KLi2AgI4 (Aem2)

KLi2AgI4 was derived from NaLi2AgI4 (I-42m) by rearranging the Li and Ag atoms into a pattern of space group Aem2, then replacing Na by K.

Method
The geometry is from PBEsol (our DFT code, 420 eV cutoff) under symmetry constraints. Values from the hybrid HSE06 (our DFT code) and the hybrid HISS (our DFT code) follow a separate relaxation.

Computing times, on virtual CPUs of a shared AMD EPYC server
Method | k-points | One run
PBEsol (our DFT code) | 3×3×3 | 88 s on 1 CPU
HSE06 (our DFT code) | 2×2×2 | 1.8 min on 2 CPUs
HISS (our DFT code) | 2×2×2 | 2 min on 2 CPUs
One run is the wall time to compute the 16-atom cell from scratch, at fixed geometry with those k-points, plus any analysis of its bands, orbitals and charges, which differs between methods. Semilocal runs correct the energies, forces and stresses of HSE06 (our DFT code) and HISS (our DFT code) for a coarse k-mesh, and a single run's time leaves them out.

Spin-orbit coupling is left out of the properties listed below, though the crystal holds I. The formation energy's elemental references include the I2 molecule. HISS is a doubly range-separated hybrid on PBE, with exact exchange only at middle range. The HSE06 k-mesh is coarse, which can put its gap about 0.05 eV off.

Structure
The crystal is orthorhombic, Aem2 (No. 39), with a = 9.804 Å, b = 9.897 Å, c = 12.268 Å. Its sites are Li 4a (0, 0, 0.4961), 4c (0.246, 1/4, 0.2509); Ag 4b (1/2, 0, 0.0028); K 4c (0.742, 1/4, 0.2468); I 8d (0.246, 0.039, 0.1075), 4c (0.032, 1/4, 0.3933), 4c (0.458, 1/4, 0.3952). K has 4 I at 3.33 to 3.36 Å; Li has 4 I at 2.73 to 2.80 Å; Ag has 4 I at 2.82 to 2.83 Å.

Stability
At 0 K, PBEsol finds a vibration that is very soft or unstable, though HSE06 finds no imaginary vibration at the zone centre.

Properties
Property | PBEsol | HSE06 | HISS
Band gap (eV) | 2.77 | 3.97 | 4.40
Formation energy (eV/atom) | −1.135 | −1.218 | n/a
Volume per atom (Å³) | 37.20 | 39.15 | 38.85
Bulk modulus (GPa) | 14 | 14 | n/a
Harmonic-mean electron mass (m_e) | 0.345 | 0.367 | 0.365
Harmonic-mean hole mass (m_e) | n/a | n/a | 2.38

In PBEsol the gap is indirect; the valence edge is mainly I p and Ag d. LDA in the program VASP has no result, as its relaxation didn't settle in 14 steps. rMS-RPBEl in the program VASP has no result, as its relaxation didn't settle in 14 steps.